Crystal record: MgPbSn (Fmmm)

This crystal was built from AgPbSn (Fmmm; itself made from AuPb2 by substitution) by replacing Ag by Mg.

Structure relaxed by r2SCAN in the program VASP. Relaxed separately: PBEsol (GPAW) and the machine-learned potential MACE-MPA-0.

Computing times, on virtual CPUs of a shared server
Method | k-points | One run
r2SCAN (VASP) | 9×9×9 | not given
r2SCAN (GPAW) | 9×9×9 | 6.6 min on 8 CPUs
PBEsol (GPAW) | 9×9×9 | 3 min on 8 CPUs
r2SCAN+rVV10 (VASP) | 9×9×9 | not given
MACE-MPA-0 | n/a | under 1 s on 1 CPU
One run is the wall time to compute the 6-atom cell from scratch, at fixed geometry with those k-points, plus any analysis of its bands, orbitals and charges, which differs between methods.

The density of states is a broadened average over interpolated bands, and can be 20% or more from the value at the Fermi level itself.

data_MgPbSn
_symmetry_space_group_name_H-M 'Fmmm'
_symmetry_Int_Tables_number 69
_cell_length_a 6.063
_cell_length_b 10.003
_cell_length_c 10.462
_cell_angle_alpha 90
_cell_angle_beta 90
_cell_angle_gamma 90
loop_
_atom_site_label
_atom_site_fract_x
_atom_site_fract_y
_atom_site_fract_z
Mg1 0.25 0.25 0.25
Sn1 0 0 0.3474
Pb1 0 0.1624 0

Formation energy (eV/atom): r2SCAN gives 0.011, PBEsol gives −0.043, MACE-MPA-0 gives −0.013
Volume per atom (Å³): r2SCAN gives 26.44, PBEsol gives 25.70, MACE-MPA-0 gives 26.88
Density of states at E_F (states/eV per atom): r2SCAN gives 0.46, PBEsol gives 0.47
Highest phonon at Γ (cm⁻¹): MACE-MPA-0 gives 242

It has no band gap in r2SCAN, and the states at the Fermi level are mainly Sn p and Pb p.

At 0 K, local-orbital LDA in the program SIESTA finds a vibration that is very soft or unstable.